Relaxed structures: AgAu3

Biaxial strain was applied to AgAu3 in the (001) plane. Positive strain is tensile. The atoms and the rest of the lattice relaxed, so that the only stress is the imposed one.

AgAu3 (Pm-3m), +0.5% biaxial strain in the (001) plane, relaxed in PBEsol (VASP):
{"group": "P4/mmm", "cell": {"a": 4.09, "c": 4.04}, "sites": [["Ag", "1d", 0.5, 0.5, 0.5], ["Au", "1b", 0, 0, 0.5], ["Au", "2f", 0, 0.5, 0]]}

AgAu3 (Pm-3m), +1% biaxial strain in the (001) plane, relaxed in PBEsol (VASP):
{"group": "P4/mmm", "cell": {"a": 4.111, "c": 4.01}, "sites": [["Ag", "1d", 0.5, 0.5, 0.5], ["Au", "1b", 0, 0, 0.5], ["Au", "2f", 0, 0.5, 0]]}

AgAu3 (Pm-3m), +1.5% biaxial strain in the (001) plane, relaxed in PBEsol (VASP):
{"group": "P4/mmm", "cell": {"a": 4.131, "c": 3.979}, "sites": [["Ag", "1d", 0.5, 0.5, 0.5], ["Au", "1b", 0, 0, 0.5], ["Au", "2f", 0, 0.5, 0]]}

AgAu3 (Pm-3m), +1.5% biaxial strain in the (001) plane, other dimensions held, relaxed in PBEsol (VASP):
{"group": "P4/mmm", "cell": {"a": 4.131, "c": 4.07}, "sites": [["Ag", "1d", 0.5, 0.5, 0.5], ["Au", "1b", 0, 0, 0.5], ["Au", "2f", 0, 0.5, 0]]}
